Relaxed structures: Al2B2N3P

In Al2B2N3P, every P atom was replaced by As or Sb. Each began in the structure of Al2B2N3P, and the atoms and the lattice relaxed within its symmetry.

Al2B2N3As (P3m1), held on the lattice of Al2B2N3P, relaxed in PBEsol (VASP):
{"group": "P3m1", "cell": {"a": 3.022, "c": 9.923}, "sites": [["Al", "1b", "1/3", "2/3", 0.2422], ["Al", "1b", "1/3", "2/3", 0.7916], ["As", "1b", "1/3", "2/3", 0.5487], ["B", "1c", "2/3", "1/3", 0.0024], ["B", "1c", "2/3", "1/3", 0.459], ["N", "1b", "1/3", "2/3", 0.052], ["N", "1c", "2/3", "1/3", 0.3032], ["N", "1c", "2/3", "1/3", 0.8509]]}
